Relaxed structures: LiNbO3

In LiNbO3, one Li atom in 8 was replaced by Na, Cd or Pb. All runs used one cell of 40 atoms, in which the atoms and the lattice relaxed.

Na substituting for Li in LiNbO3 (R-3), 1 in 8, relaxed in PBE (Quantum ESPRESSO):
{"group": "R3", "cell": {"a": 10.535, "c": 14.624}, "sites": [["Li", "3a", 0, 0, 0.3568], ["Li", "9b", 0.1639, 0.3345, 0.9747], ["Li", "9b", 0.1682, 0.3399, 0.6901], ["Na", "3a", 0, 0, 0.6418], ["Nb", "3a", 0, 0, 0.1443], ["Nb", "3a", 0, 0, 0.8588], ["Nb", "9b", 0.0002, 0.4986, 0.1448], ["Nb", "9b", 0.0023, 0.502, 0.8536], ["O", "9b", 0.005, 0.6908, 0.5776], ["O", "9b", 0.0075, 0.2001, 0.5758], ["O", "9b", 0.0146, 0.1576, 0.2417], ["O", "9b", 0.0223, 0.3495, 0.0875], ["O", "9b", 0.0237, 0.8498, 0.089], ["O", "9b", 0.1518, 0.6731, 0.091], ["O", "9b", 0.16, 0.147, 0.7614], ["O", "9b", 0.1737, 0.0227, 0.9122]]}

Cd substituting for Li in LiNbO3 (R-3), 1 in 8, relaxed in PBE (Quantum ESPRESSO):
{"group": "R3", "cell": {"a": 10.552, "c": 14.635}, "sites": [["Cd", "3a", 0, 0, 0.642], ["Li", "3a", 0, 0, 0.3595], ["Li", "9b", 0.1656, 0.3363, 0.9749], ["Li", "9b", 0.1718, 0.3493, 0.6902], ["Nb", "3a", 0, 0, 0.147], ["Nb", "3a", 0, 0, 0.862], ["Nb", "9b", 0.0014, 0.4996, 0.1449], ["Nb", "9b", 0.006, 0.5046, 0.8513], ["O", "9b", 0.0042, 0.6921, 0.5776], ["O", "9b", 0.0067, 0.1945, 0.5751], ["O", "9b", 0.0113, 0.1575, 0.2411], ["O", "9b", 0.0219, 0.3498, 0.0873], ["O", "9b", 0.0247, 0.8495, 0.0885], ["O", "9b", 0.1525, 0.6719, 0.0902], ["O", "9b", 0.1583, 0.1469, 0.762], ["O", "9b", 0.1755, 0.0245, 0.9135]]}

Pb substituting for Li in LiNbO3 (R-3), 1 in 8, spin-polarized, relaxed in PBE (Quantum ESPRESSO):
{"group": "R3", "cell": {"a": 10.63, "c": 14.974}, "sites": [["Li", "3a", 0, 0, 0.3637], ["Li", "9b", 0.1454, 0.3366, 0.9751], ["Li", "9b", 0.1837, 0.8149, 0.6871], ["Nb", "3a", 0, 0, 0.1543], ["Nb", "3a", 0, 0, 0.8651], ["Nb", "9b", 0.0028, 0.4927, 0.1445], ["Nb", "9b", 0.0107, 0.5153, 0.8486], ["O", "9b", 0.0033, 0.2066, 0.5706], ["O", "9b", 0.0064, 0.6973, 0.5775], ["O", "9b", 0.014, 0.1584, 0.241], ["O", "9b", 0.0208, 0.3473, 0.0839], ["O", "9b", 0.0273, 0.8512, 0.0888], ["O", "9b", 0.1517, 0.6669, 0.0929], ["O", "9b", 0.1594, 0.1424, 0.7678], ["O", "9b", 0.1735, 0.0217, 0.9145], ["Pb", "3a", 0, 0, 0.6398]]}
